Relaxed structures: TaNbN2

In TaNbN2, one N atom in 12 (site 2 of 4) was replaced by C, O or Se. All runs used one cell of 24 atoms, in which the atoms and the lattice relaxed.

TaNbN2 (Pmm2), relaxed in r2SCAN+rVV10 (VASP):
{"group": "Pmm2", "cell": {"a": 2.951, "b": 8.671, "c": 5.113}, "sites": [["N", "1b", 0, 0.5, 0.6738], ["N", "1d", 0.5, 0.5, 0.1592], ["N", "2g", 0, 0.1681, 0.6666], ["N", "2h", 0.5, 0.1653, 0.167], ["Nb", "1c", 0.5, 0, 0.8323], ["Nb", "2g", 0, 0.3339, 0.3322], ["Ta", "1a", 0, 0, 0.3344], ["Ta", "2h", 0.5, 0.3328, 0.8344]]}

C substituting for N (site 2 of 4) in TaNbN2 (Pmm2), 1 in 12, relaxed in PBEsol (VASP):
{"group": "Amm2", "cell": {"a": 8.579, "b": 5.877, "c": 10.175}, "sites": [["C", "2b", 0.5, 0, 0.1654], ["N", "2b", 0.5, 0, 0.6645], ["N", "4c", 0.1662, 0, 0.6676], ["N", "4c", 0.1663, 0, 0.1667], ["N", "4e", 0.5, 0.2497, 0.4184], ["N", "8f", 0.1652, 0.2488, 0.9161], ["Nb", "4c", 0.3339, 0, 0.8337], ["Nb", "4c", 0.3341, 0, 0.3335], ["Nb", "4d", 0, 0.25, 0.5837], ["Ta", "2a", 0, 0, 0.3329], ["Ta", "2a", 0, 0, 0.8329], ["Ta", "8f", 0.3334, 0.2496, 0.0831]]}

O substituting for N (site 2 of 4) in TaNbN2 (Pmm2), 1 in 12, relaxed in PBEsol (VASP):
{"group": "Amm2", "cell": {"a": 8.61, "b": 5.86, "c": 10.148}, "sites": [["N", "2b", 0.5, 0, 0.6646], ["N", "4c", 0.1674, 0, 0.6663], ["N", "4c", 0.1679, 0, 0.1668], ["N", "4e", 0.5, 0.2498, 0.419], ["N", "8f", 0.1662, 0.2493, 0.4168], ["Nb", "4c", 0.3323, 0, 0.3351], ["Nb", "4c", 0.3339, 0, 0.8338], ["Nb", "4d", 0, 0.2497, 0.0838], ["O", "2b", 0.5, 0, 0.1647], ["Ta", "2a", 0, 0, 0.3328], ["Ta", "2a", 0, 0, 0.8329], ["Ta", "8f", 0.3308, 0.2476, 0.5821]]}

Se substituting for N (site 2 of 4) in TaNbN2 (Pmm2), 1 in 12, relaxed in PBEsol (VASP):
{"group": "Amm2", "cell": {"a": 8.746, "b": 5.96, "c": 10.323}, "sites": [["N", "2b", 0.5, 0, 0.3378], ["N", "4c", 0.162, 0, 0.8332], ["N", "4c", 0.1633, 0, 0.3317], ["N", "4e", 0.5, 0.2462, 0.5803], ["N", "8f", 0.1619, 0.2475, 0.0843], ["Nb", "4c", 0.3236, 0, 0.6574], ["Nb", "4c", 0.3342, 0, 0.1665], ["Nb", "4d", 0, 0.248, 0.9157], ["Se", "2b", 0.5, 0, 0.8328], ["Ta", "2a", 0, 0, 0.1671], ["Ta", "2a", 0, 0, 0.6684], ["Ta", "8f", 0.3228, 0.2365, 0.4218]]}

Se substituting for N (site 2 of 4) in TaNbN2 (Pmm2), 1 in 12, relaxed in r2SCAN+rVV10 (VASP):
{"group": "Amm2", "cell": {"a": 8.82, "b": 6.005, "c": 10.395}, "sites": [["N", "2b", 0.5, 0, 0.6604], ["N", "4c", 0.1625, 0, 0.1672], ["N", "4c", 0.1644, 0, 0.6682], ["N", "4e", 0.5, 0.2459, 0.4212], ["N", "8f", 0.1613, 0.2476, 0.9158], ["Nb", "4c", 0.3241, 0, 0.3422], ["Nb", "4c", 0.3342, 0, 0.8337], ["Nb", "4d", 0, 0.2481, 0.0845], ["Se", "2b", 0.5, 0, 0.1657], ["Ta", "2a", 0, 0, 0.3315], ["Ta", "2a", 0, 0, 0.8329], ["Ta", "8f", 0.3228, 0.2364, 0.5781]]}
